Relaxed structures: NiSbTe

Films of NiSbTe with (001) faces were cut to different thicknesses. Each has the bulk's composition, and bare surfaces. The in-plane lattice was held at the bulk's, and all atoms relaxed.

The (001) surface of NiSbTe (P213), 6.3 Å film, relaxed in r2SCAN:
12
Lattice="6.3424 0 0 0 6.3424 0 0 0 17.8125" pbc="T T F"
Te 5.457 2.284 6.478
Sb 4.227 5.353 6.65
Ni 6.296 0.099 7.54
Ni 3.295 3.222 7.576
Te 2.366 0.849 7.893
Sb 0.83 4.049 7.972
Sb 5.512 0.877 9.841
Te 3.976 4.02 9.919
Ni 3.047 0.051 10.237
Ni 0.046 3.27 10.273
Sb 2.115 2.182 11.162
Te 0.885 5.456 11.335

The (001) surface of NiSbTe (P213), 6.3 Å film, relaxed in PBEsol:
12
Lattice="6.2647 0 0 0 6.2647 0 0 0 17.8125" pbc="T T F"
Te 5.36 2.244 6.5
Sb 4.185 5.279 6.663
Ni 6.229 0.105 7.544
Ni 3.243 3.173 7.595
Te 2.329 0.848 7.917
Sb 0.826 4.012 7.996
Sb 5.438 0.88 9.816
Te 3.936 3.98 9.896
Ni 3.021 0.041 10.218
Ni 0.036 3.238 10.268
Sb 2.079 2.147 11.149
Te 0.904 5.377 11.312

The (001) surface of NiSbTe (P213), 12.5 Å film, relaxed in r2SCAN:
24
Lattice="6.3424 0 0 0 6.3424 0 0 0 24.0772" pbc="T T F"
Te 5.42 2.19 6.451
Sb 4.138 5.275 6.498
Ni 3.23 3.126 7.484
Ni 6.263 6.313 7.486
Te 2.347 0.751 7.926
Sb 0.804 3.948 7.937
Sb 5.476 0.95 9.679
Te 4.012 4.102 9.677
Ni 0.004 3.27 10.433
Ni 3.163 0.1 10.47
Sb 2.337 2.426 11.257
Te 0.83 5.603 11.284
Te 5.513 2.432 12.794
Sb 4.006 5.597 12.821
Ni 6.338 0.099 13.644
Ni 3.18 3.272 13.607
Te 2.331 0.931 14.4
Sb 0.866 4.121 14.398
Sb 5.539 0.776 16.14
Te 3.995 3.922 16.151
Ni 0.08 3.142 16.592
Ni 3.112 6.297 16.593
Sb 2.204 2.104 17.579
Te 0.923 5.361 17.626

The (001) surface of NiSbTe (P213), 12.5 Å film, relaxed in PBEsol:
24
Lattice="6.2647 0 0 0 6.2647 0 0 0 24.0772" pbc="T T F"
Te 5.332 2.128 6.52
Sb 4.108 5.187 6.56
Ni 3.189 3.059 7.548
Ni 6.2 6.223 7.547
Te 2.309 0.731 8.008
Sb 0.809 3.889 8.011
Sb 5.392 0.974 9.696
Te 3.976 4.087 9.693
Ni 3.108 0.111 10.476
Ni 0.004 3.255 10.457
Sb 2.297 2.405 11.283
Te 0.827 5.54 11.305
Te 5.438 2.407 12.773
Sb 3.968 5.537 12.795
Ni 6.261 0.123 13.62
Ni 3.156 3.244 13.601
Te 2.289 0.954 14.384
Sb 0.873 4.106 14.381
Sb 5.456 0.757 16.066
Te 3.956 3.863 16.069
Ni 0.065 3.09 16.53
Ni 3.076 6.191 16.529
Sb 2.157 2.054 17.517
Te 0.932 5.26 17.557
